Tetragonal FeCo5Ga4 from first principles

The starting structure is a calculated one from the Alexandria database (agm006042359).

How was it computed?
PBEsol: plane-wave DFT (VASP), gave the structure
MACE-MPA-0: machine-learned potential, relaxed for itself

Computing times, on virtual CPUs of a shared Intel Xeon server
Method | k-points | One run
PBEsol (VASP) | 11×11×2 | not given
r2SCAN (VASP) | 11×11×2 | not given
MACE-MPA-0 | n/a | under 1 s on 1 CPU
PBEsol+DMFT (w2dynamics) | 12×12×2 | 11 min on 16 CPUs
One run is the wall time to compute the 10-atom cell from scratch, at fixed geometry with those k-points, plus any analysis of its bands, orbitals and charges, which differs between methods. DMFT's k-points and times are for primitive cells, which can have fewer atoms, and one run covers its bands and all the iterations of its loop.

The anisotropy is the energy with the spins across an axis, as a mean over such directions, less that with them along it. Here that axis is the crystal's main axis of symmetry. It is the spin-orbit part alone, with no dipolar or shape energy, for a perfectly ordered crystal at 0 K, from the magnetic force theorem on a finer k-mesh than the one listed (in the first method, 23×23×5). In tests on 17 metals, PBEsol gave the measured sign for 16, but came within a factor of two for only 10. Bulk FeCo5Ga4 was computed with parallel spins. At its relaxed geometry under PBEsol, one antiparallel start ends about 350 meV per magnetic atom higher, and no other order was tried.

What does the calculation predict?
Property | Method and value
Formation energy (eV/atom) | PBEsol gives −0.281, MACE-MPA-0 gives −0.248
Spin moment per atom (μB) | PBEsol gives 0.54
Volume per atom (Å³) | PBEsol gives 11.38, MACE-MPA-0 gives 11.93
Magnetocrystalline anisotropy (positive for an easy axis), in meV/atom | PBEsol gives 0.023

It has no band gap in PBEsol, and the states at the Fermi level are mainly Co d. Dynamical mean-field theory (PBEsol+DMFT in w2dynamics; U = 7.3 eV and J = 0.88 eV on Co d; U = 6.6 eV and J = 0.82 eV on Fe d) describes the paramagnet at 600 K. Such results depend on U and J. The paramagnet is a bad metal, in which d electrons of Fe scatter too strongly to form quasiparticles, so it has no mass enhancement. It has unscreened d moments of up to 2.5 μB.

What is known of its stability?
At 0 K, MACE-MPA-0 finds no imaginary vibration in a supercell of 40 atoms.

Where are the atoms?
{"space_group": "P4/mmm (No. 123)", "abc_angstrom": [2.837, 2.837, 14.144], "angles": [90, 90, 90], "sites": [["Fe", "1a", 0, 0, 0], ["Co", "1d", 0.5, 0.5, 0.5], ["Co", "2h", 0.5, 0.5, 0.0953], ["Co", "2h", 0.5, 0.5, 0.299], ["Ga", "2g", 0, 0, 0.1968], ["Ga", "2g", 0, 0, 0.3991]]}